Relaxed structures from a DFT study of 2H-MoSe2 (P63/mmc) with V on 12.5% of the Mo sites (2.0×10²¹ cm⁻³); bulk layered crystal, periodic array of neutral dopants, at the undoped r2SCAN+rVV10 lattice

They can include metastable forms, forms that only their symmetry keeps from distorting, and reference structures, such as a clean host or a free molecule. Many lattices were held, and may come from another functional.

A doped cell (Mo7VSe16, net moment 0.6 μB), relaxed in r2SCAN+rVV10 on the undoped crystal's lattice:
{"group": "P-6m2", "cell": {"a": 6.611, "c": 13.093}, "sites": [["Mo", "1a", 0, 0, 0], ["Mo", "3j", 0.5, 0, 0], ["Mo", "3k", 0.3317, 0.1658, 0.5], ["Se", "2g", 0, 0, 0.3727], ["Se", "2h", "1/3", "2/3", 0.1268], ["Se", "6n", 0.006, 0.503, 0.3759], ["Se", "6n", 0.3335, 0.1668, 0.1269], ["V", "1d", "1/3", "2/3", 0.5]]}
